CuInB2C2 (P-3m1)

CuInB2C2 was derived from LiInB2C2 (P-3m1; itself made from LiBC by substitution) by replacing Li by Cu.

How was it computed?
PBEsol: plane-wave DFT (GPAW), gave the structure
PET-OMat-S: machine-learned potential, relaxed for itself

Computing times, on virtual CPUs of a shared server
Method | k-points | One run
PBEsol (GPAW) | 16×16×5 | 1.7 min on 2 CPUs
PET-OMat-S | n/a | under 1 s on 1 CPU
One run is the wall time to compute the 6-atom cell from scratch, at fixed geometry with those k-points, plus any analysis of its bands, orbitals and charges, which differs between methods.

A machine-learned potential finds that this structure, once disturbed, distorts and gains at least 174 meV per atom. The density of states is a broadened average over interpolated bands, and can be 20% or more from the value at the Fermi level itself. The formation energy's elemental references include diamond-cubic C.

Where are the atoms?
Trigonal, P-3m1 (No. 164), with a = 2.788 Å, c = 9.018 Å
Cu 1b (0, 0, 1/2)
B 2d (1/3, 2/3, 0.302)
C 2d (2/3, 1/3, 0.302)
In 1a (0, 0, 0)

What is known of its stability?
At 0 K, PET-OMat-S finds it unstable, with imaginary vibration at the zone centre (down to 97i cm⁻¹). In PBEsol it is unstable against its elements.

What does the calculation predict?
Property | PBEsol | PET-OMat-S
Formation energy (eV/atom) | 0.317 | 0.296
Volume per atom (Å³) | 10.12 | 10.57
Density of states at E_F (states/eV per atom) | 0.18 | n/a

It has no band gap in PBEsol.